Relaxed structures: BaCaAs2

Films of BaCaAs2 with (11-20) faces were cut to different thicknesses. Each has the bulk's composition, and bare surfaces. Indices refer to the conventional cell of the ordered crystal (P-6m2). The in-plane lattice was held at the bulk's, and all atoms relaxed.

The (11-20) surface of BaCaAs2 (P-6m2), 7.1 Å film, relaxed in r2SCAN (VASP):
12
Lattice="6.3961 0 0 0 8.2728 0 0 0 17.7272" pbc="T T F"
Ba 0 1.657 6.38
As 1.962 4.13 6.535
As 4.434 4.13 6.535
Ca 3.198 6.668 7.002
As 1.561 0.07 8.864
As 4.835 0.07 8.864
Ca 3.198 2.651 8.864
Ba 0 5.401 8.864
Ca 3.198 6.668 10.725
As 1.962 4.13 11.192
As 4.434 4.13 11.192
Ba 0 1.657 11.347

The (11-20) surface of BaCaAs2 (P-6m2), 7.1 Å film, relaxed in PBEsol (Quantum ESPRESSO):
12
Lattice="6.2785 0 0 0 8.2004 0 0 0 17.7272" pbc="T T F"
Ba 0 1.617 6.394
As 1.901 4.097 6.553
As 4.377 4.097 6.553
Ca 3.139 6.616 7.015
As 1.522 0.077 8.864
As 4.757 0.077 8.864
Ca 3.139 2.638 8.864
Ba 0 5.355 8.864
Ca 3.139 6.616 10.712
As 1.901 4.097 11.174
As 4.377 4.097 11.174
Ba 0 1.617 11.333

The (11-20) surface of BaCaAs2 (P-6m2), 9.5 Å film, relaxed in r2SCAN (VASP):
16
Lattice="6.3961 0 0 0 8.2728 0 0 0 20.0908" pbc="T T F"
Ba 0 1.628 6.4
As 1.933 4.087 6.598
As 4.463 4.087 6.598
Ca 3.198 6.582 6.774
As 1.911 0.059 8.718
As 4.485 0.059 8.718
Ba 0 5.511 8.888
Ca 3.198 2.806 8.952
Ca 3.198 6.943 11.139
Ba 0 1.375 11.203
As 1.911 4.195 11.373
As 4.485 4.195 11.373
Ca 3.198 2.445 13.317
As 1.933 8.223 13.493
As 4.463 8.223 13.493
Ba 0 5.764 13.691

The (11-20) surface of BaCaAs2 (P-6m2), 9.5 Å film, relaxed in PBEsol (Quantum ESPRESSO):
16
Lattice="6.2785 0 0 0 8.2004 0 0 0 20.0908" pbc="T T F"
Ba 0 1.569 6.442
As 1.885 4.054 6.647
As 4.393 4.054 6.647
Ca 3.139 6.551 6.843
As 1.805 0.065 8.739
As 4.473 0.065 8.739
Ba 0 5.485 8.917
Ca 3.139 2.759 8.997
Ca 3.139 6.859 11.094
Ba 0 1.385 11.174
As 1.805 4.165 11.352
As 4.473 4.165 11.352
Ca 3.139 2.451 13.248
As 1.885 8.154 13.444
As 4.393 8.154 13.444
Ba 0 5.67 13.649

The (11-20) surface of BaCaAs2 (P-6m2), 11.8 Å film, relaxed in r2SCAN (VASP):
20
Lattice="6.3961 0 0 0 8.2728 0 0 0 22.4544" pbc="T T F"
Ba 0 1.608 6.412
As 1.934 4.077 6.504
As 4.462 4.077 6.504
Ca 3.198 6.564 6.833
As 1.909 0.048 8.794
As 4.487 0.048 8.794
Ba 0 5.494 8.828
Ca 3.198 2.802 8.87
Ba 0 1.435 11.227
As 1.93 4.187 11.227
As 4.466 4.187 11.227
Ca 3.198 6.935 11.227
Ca 3.198 2.802 13.585
Ba 0 5.494 13.627
As 1.909 0.048 13.66
As 4.487 0.048 13.66
Ca 3.198 6.564 15.622
Ba 0 1.608 16.042
As 1.934 4.077 15.95
As 4.462 4.077 15.95

The (11-20) surface of BaCaAs2 (P-6m2), 11.8 Å film, relaxed in PBEsol (Quantum ESPRESSO):
20
Lattice="6.2785 0 0 0 8.2004 0 0 0 22.4544" pbc="T T F"
Ba 0 1.544 6.473
As 1.884 4.044 6.563
As 4.395 4.044 6.563
Ca 3.139 6.529 6.906
As 1.808 0.055 8.82
As 4.471 0.055 8.82
Ca 3.139 2.749 8.916
Ba 0 5.46 8.865
Ba 0 1.427 11.227
As 1.873 4.159 11.227
As 4.405 4.159 11.227
Ca 3.139 6.899 11.227
Ca 3.139 2.749 13.538
As 1.808 0.055 13.635
As 4.471 0.055 13.635
Ba 0 5.46 13.59
Ca 3.139 6.529 15.548
As 1.884 4.044 15.892
As 4.395 4.044 15.892
Ba 0 1.544 15.981

The (11-20) surface of BaCaAs2 (P-6m2), 14.2 Å film, relaxed in r2SCAN (VASP):
24
Lattice="6.3961 0 0 0 8.2728 0 0 0 24.818" pbc="T T F"
Ba 0 1.603 6.387
As 1.933 4.066 6.533
As 4.463 4.066 6.533
Ca 3.198 6.557 6.787
As 1.913 0.04 8.74
As 4.483 0.04 8.74
Ba 0 5.486 8.846
Ca 3.198 2.796 8.899
Ba 0 1.425 11.183
Ca 3.198 6.928 11.17
As 1.93 4.178 11.284
As 4.466 4.178 11.284
As 1.93 0.042 13.534
As 4.466 0.042 13.534
Ca 3.198 2.792 13.648
Ba 0 5.561 13.635
Ca 3.198 6.933 15.919
Ba 0 1.35 15.972
As 1.913 4.176 16.078
As 4.483 4.176 16.078
Ca 3.198 2.421 18.031
As 1.933 8.202 18.285
As 4.463 8.202 18.285
Ba 0 5.739 18.431

The (11-20) surface of BaCaAs2 (P-6m2), 14.2 Å film, relaxed in PBEsol (Quantum ESPRESSO):
24
Lattice="6.2785 0 0 0 8.2004 0 0 0 24.818" pbc="T T F"
Ba 0 1.546 6.45
As 1.879 4.031 6.601
As 4.399 4.031 6.601
Ca 3.139 6.514 6.855
As 1.833 0.043 8.776
As 4.446 0.043 8.776
Ba 0 5.45 8.899
Ca 3.139 2.757 8.954
Ba 0 1.419 11.194
Ca 3.139 6.874 11.178
As 1.87 4.147 11.298
As 4.408 4.147 11.298
As 1.87 0.047 13.52
As 4.408 0.047 13.52
Ca 3.139 2.774 13.64
Ba 0 5.519 13.624
Ba 0 1.35 15.919
Ca 3.139 6.857 15.864
As 1.833 4.144 16.042
As 4.446 4.144 16.042
Ca 3.139 2.413 17.963
As 1.879 8.131 18.217
As 4.399 8.131 18.217
Ba 0 5.646 18.368
